Relaxed structures: K2NaScF6

In K2NaScF6, a fraction x of the K atoms was replaced by Cs. Every composition used one cell of 10 atoms with 2 of these sites, and the atoms and the lattice relaxed.

Cs2NaScF6 (P4/mmm), relaxed in PBE (Quantum ESPRESSO):
{"group": "P4/mmm", "cell": {"a": 6.526, "c": 4.349}, "sites": [["Cs", "2e", 0, 0.5, 0.5], ["F", "1b", 0, 0, 0.5], ["F", "1d", 0.5, 0.5, 0.5], ["F", "4j", 0.2828, 0.2828, 0], ["Na", "1a", 0, 0, 0], ["Sc", "1c", 0.5, 0.5, 0]]}
